Relaxed structures: ZrSn2GeO8

One point defect at a time was put into ZrSn2GeO8: O vacancy (next to 2 Sn and 1 Zr); Sn vacancy (4-fold site). The perfect cell has 24 atoms. Its lattice was held, and the atoms relaxed.

A neutral O vacancy (next to 2 Sn and 1 Zr) in ZrSn2GeO8 (I-4), 24-atom cell, relaxed in PBE (VASP):
23
Lattice="-2.5185 -2.5185 -5.3431 -2.5185 -2.5185 5.3431 -5.037 5.037 0" pbc="T T T"
Sn -5.005 -0.029 -5.335
O -4.013 -0.919 -3.588
O -6.097 0.955 -3.647
Sn -7.576 0.028 -2.667
Sn -2.315 -0.31 -2.414
O -3.379 1.438 -1.761
O -8.439 1.619 -1.796
O -6.627 -1.453 -1.721
O -5.998 1.346 -0.96
O -4.129 -1.23 -0.879
Ge -5.08 0.051 -0.019
Ge -5.036 5.03 0.001
Sn -2.637 -2.542 0.113
O -1.28 -0.966 0.83
O -6.367 -0.863 0.855
O -8.82 0.894 0.918
O -3.854 0.987 0.918
O -6.534 1.576 1.732
O -3.585 -1.562 1.754
Zr -7.393 -0.128 2.627
Zr -2.564 0.029 2.634
O -6.677 1.3 4.341
O -3.4 -1.235 4.452

A neutral Sn vacancy (4-fold site) in ZrSn2GeO8 (I-4), 24-atom cell, spin-polarized, relaxed in PBE (VASP):
23
Lattice="-2.5185 -2.5185 -5.3431 -2.5185 -2.5185 5.3431 -5.037 5.037 0" pbc="T T T"
Sn -5.005 -0.034 -5.329
O -4.038 -1.005 -3.673
O -6.089 0.886 -3.691
Zr -5.037 -2.518 -2.612
O -6.688 -1.507 -1.724
O -8.422 1.507 -1.724
O -3.536 1.558 -1.595
O -6.538 3.479 -1.595
O -5.861 1.109 -1.015
O -4.152 -1.361 -0.892
Ge -5.021 -4.909 0.013
Sn -2.55 -2.484 0.014
Ge -5.053 -0.128 0.013
O -6.387 -0.919 0.903
O -8.724 0.919 0.903
O -1.182 -0.798 0.976
O -3.855 0.798 0.976
O -3.517 -1.514 1.67
O -6.503 1.633 1.652
Zr -7.555 0 2.608
Sn -5.037 2.518 2.671
O -6.732 1.409 4.328
O -3.403 -1.158 4.451
